Relaxed structures: AlBN2

In AlBN2, every N atom was replaced by P or As. Each began in the structure of AlBN2, and the atoms and the lattice relaxed within its symmetry.

AlBN2 (P-3m1), unstable to distortion according to a learned potential, relaxed in r2SCAN+rVV10 (our DFT code) (doubtful):
{"group": "P-3m1", "cell": {"a": 2.579, "c": 15.066}, "sites": [["Al", "2d", "1/3", "2/3", 0.9188], ["B", "2d", "1/3", "2/3", 0.3304], ["N", "1a", 0, 0, 0], ["N", "1b", 0, 0, 0.5], ["N", "2c", 0, 0, 0.3294]]}

AlBN2 (P-3m1), unstable to distortion according to a learned potential, relaxed in rVV10 (our DFT code):
{"group": "P-3m1", "cell": {"a": 2.6, "c": 15.26}, "sites": [["Al", "2d", "1/3", "2/3", 0.9188], ["B", "2d", "1/3", "2/3", 0.3275], ["N", "1a", 0, 0, 0], ["N", "1b", 0, 0, 0.5], ["N", "2c", 0, 0, 0.3267]]}

AlBN2 (P-3m1), unstable to distortion according to a learned potential, relaxed in optB86b-vdW (VASP):
{"group": "P-3m1", "cell": {"a": 2.595, "c": 14.731}, "sites": [["Al", "2d", "1/3", "2/3", 0.9165], ["B", "2d", "1/3", "2/3", 0.3297], ["N", "1a", 0, 0, 0], ["N", "1b", 0, 0, 0.5], ["N", "2c", 0, 0, 0.3288]]}

AlBP2 (P-3m1), unstable to distortion according to a learned potential, relaxed in r2SCAN+rVV10 (our DFT code):
{"group": "P-3m1", "cell": {"a": 3.193, "c": 12.513}, "sites": [["Al", "2d", "1/3", "2/3", 0.8779], ["B", "2d", "1/3", "2/3", 0.2529], ["P", "1a", 0, 0, 0], ["P", "1b", 0, 0, 0.5], ["P", "2c", 0, 0, 0.3095]]}

AlBP2 (P-3m1), unstable to distortion according to a learned potential, relaxed in rVV10 (our DFT code):
{"group": "P-3m1", "cell": {"a": 3.205, "c": 12.843}, "sites": [["Al", "2d", "1/3", "2/3", 0.8744], ["B", "2d", "1/3", "2/3", 0.2541], ["P", "1a", 0, 0, 0], ["P", "1b", 0, 0, 0.5], ["P", "2c", 0, 0, 0.31]]}

AlBP2 (P-3m1), unstable to distortion according to a learned potential, relaxed in optB86b-vdW (VASP):
{"group": "P-3m1", "cell": {"a": 3.178, "c": 12.743}, "sites": [["Al", "2d", "1/3", "2/3", 0.8731], ["B", "2d", "1/3", "2/3", 0.2531], ["P", "1a", 0, 0, 0], ["P", "1b", 0, 0, 0.5], ["P", "2c", 0, 0, 0.3109]]}

AlBP2 (P-3m1), unstable to distortion according to a learned potential, relaxed in LDA (CP2K):
{"group": "P-3m1", "cell": {"a": 3.136, "c": 12.552}, "sites": [["Al", "2d", "1/3", "2/3", 0.8732], ["B", "2d", "1/3", "2/3", 0.2538], ["P", "1a", 0, 0, 0], ["P", "1b", 0, 0, 0.5], ["P", "2c", 0, 0, 0.3115]]}

AlBAs2 (P-3m1), unstable to distortion according to a learned potential, relaxed in r2SCAN+rVV10 (our DFT code):
{"group": "P-3m1", "cell": {"a": 3.295, "c": 13.482}, "sites": [["Al", "2d", "1/3", "2/3", 0.8742], ["As", "1a", 0, 0, 0], ["As", "1b", 0, 0, 0.5], ["As", "2c", 0, 0, 0.3005], ["B", "2d", "1/3", "2/3", 0.2343]]}

AlBAs2 (P-3m1), unstable to distortion according to a learned potential, relaxed in rVV10 (our DFT code):
{"group": "P-3m1", "cell": {"a": 3.33, "c": 13.864}, "sites": [["Al", "2d", "1/3", "2/3", 0.8699], ["As", "1a", 0, 0, 0], ["As", "1b", 0, 0, 0.5], ["As", "2c", 0, 0, 0.301], ["B", "2d", "1/3", "2/3", 0.2343]]}

AlBAs2 (P-3m1), unstable to distortion according to a learned potential, relaxed in optB86b-vdW (VASP):
{"group": "P-3m1", "cell": {"a": 3.3, "c": 13.712}, "sites": [["Al", "2d", "1/3", "2/3", 0.8703], ["As", "1a", 0, 0, 0], ["As", "1b", 0, 0, 0.5], ["As", "2c", 0, 0, 0.3024], ["B", "2d", "1/3", "2/3", 0.2344]]}

AlBAs2 (P-3m1), unstable to distortion according to a learned potential, relaxed in LDA (CP2K):
{"group": "P-3m1", "cell": {"a": 3.244, "c": 13.509}, "sites": [["Al", "2d", "1/3", "2/3", 0.8699], ["As", "1a", 0, 0, 0], ["As", "1b", 0, 0, 0.5], ["As", "2c", 0, 0, 0.3026], ["B", "2d", "1/3", "2/3", 0.2358]]}
